Tetragonal OsPt4Ni3 from first principles

This crystal was built from RuPt4Ni3 (I4/mmm) by replacing Ru by Os.

How was it computed?
Structure relaxed by r2SCAN in a DFT program. Relaxed separately: PBEsol and the machine-learned potential MACE-MPA-0.

Computing times, on virtual CPUs of a shared AMD EPYC server
Method | k-points | One run
r2SCAN | 10×10×10 | 2.9 min on 1 CPU
PBEsol | 10×10×10 | 1.7 min on 1 CPU
r2SCAN+rVV10 | 10×10×10 | 85 s on 2 CPUs
MACE-MPA-0 | n/a | under 1 s on 1 CPU
PBEsol+DMFT (w2dynamics) | 10×10×10 | not given
One run is the wall time to compute the 8-atom cell from scratch, at fixed geometry with those k-points, plus any analysis of its bands, orbitals and charges, which differs between methods. DMFT's k-points and times are for primitive cells, which can have fewer atoms, and one run covers its bands and all the iterations of its loop.

r2SCAN tends to overstate a metal's moments. The density of states is a broadened average over interpolated bands, and can be 20% or more from the value at the Fermi level itself. The spins were started parallel, and another order may lie lower.

Where are the atoms?
The crystal is tetragonal (I4/mmm). Its primitive cell in JSON:
{"lattice_angstrom": [[-3.8109, 0.0, 0.0], [0.0, 3.8109, 0.0], [1.9055, -1.9055, -7.4413]], "species": ["Ni", "Ni", "Ni", "Os", "Pt", "Pt", "Pt", "Pt"], "fractional": [[0.0, 0.0, 0.0], [0.752, 0.752, 0.5041], [0.248, 0.248, 0.4959], [0.5, 0.5, 0.0], [0.8733, 0.3733, 0.7467], [0.1267, 0.6267, 0.2533], [0.3733, 0.8733, 0.7467], [0.6267, 0.1267, 0.2533]]}

What is known of its stability?
At 0 K, PBEsol finds no imaginary vibration at the zone centre.

What does the calculation predict?
Property | r2SCAN | PBEsol | MACE-MPA-0
Formation energy (eV/atom) | 0.005 | 0.010 | 0.003
Spin moment per atom (μB) | 0.51 | 0.21 | n/a
Volume per atom (Å³) | 13.51 | 13.23 | 13.79
Bulk modulus (GPa) | 250 | 275 | 248
Density of states at E_F (states/eV per atom) | 1.23 | 1.56 | n/a
Shear modulus (GPa) | 89 | 118 | 98

It has no band gap in r2SCAN, and the states at the Fermi level are mainly Ni d and Pt d. Dynamical mean-field theory (PBEsol+DMFT in w2dynamics; U = 8.5 eV and J = 0.93 eV on Ni d) describes the paramagnet at 600 K. Such results depend on U and J. The paramagnet is a Fermi liquid. It has a mass enhancement of 1.5 and no large unscreened d moment.